Relaxed structures: RbLaS2

One point defect at a time was put into RbLaS2: S vacancy; Rb vacancy; La vacancy. The perfect cell has 28 atoms. Its lattice was held, and the atoms relaxed.

A neutral S vacancy in RbLaS2 (R-3m), 28-atom cell, spin-polarized, relaxed in PBEsol:
{"group": "R3", "cell": {"a": 11.291, "c": 22.625}, "sites": [["La", "3a", 0, 0, 0.3585], ["La", "9b", 0.0497, 0.2485, 0.0209], ["La", "9b", 0.1418, 0.7122, 0.3577], ["Rb", "3a", 0, 0, 0.8574], ["Rb", "9b", 0.0484, 0.2371, 0.5238], ["Rb", "9b", 0.1392, 0.715, 0.8583], ["S", "3a", 0, 0, 0.6243], ["S", "9b", 0.0477, 0.2405, 0.7574], ["S", "9b", 0.0485, 0.2371, 0.2891], ["S", "9b", 0.143, 0.717, 0.0908], ["S", "9b", 0.1446, 0.7138, 0.6251]]}

A neutral Rb vacancy in RbLaS2 (R-3m), 28-atom cell, spin-polarized, relaxed in PBEsol:
{"group": "R-3", "cell": {"a": 11.291, "c": 22.625}, "sites": [["La", "3b", 0, 0, 0.5], ["La", "18f", 0.0489, 0.2374, 0.1652], ["Rb", "18f", 0.0532, 0.2463, 0.6668], ["S", "6c", 0, 0, 0.2327], ["S", "18f", 0.0484, 0.2377, 0.4334], ["S", "18f", 0.0494, 0.2433, 0.8975]]}

A neutral La vacancy in RbLaS2 (R-3m), 28-atom cell, spin-polarized, relaxed in PBEsol:
{"group": "R-3", "cell": {"a": 11.291, "c": 22.625}, "sites": [["La", "18f", 0.046, 0.2376, 0.6664], ["Rb", "3b", 0, 0, 0.5], ["Rb", "18f", 0.0534, 0.2326, 0.1622], ["S", "6c", 0, 0, 0.2666], ["S", "18f", 0.0461, 0.2372, 0.4003], ["S", "18f", 0.0545, 0.2638, 0.9298]]}
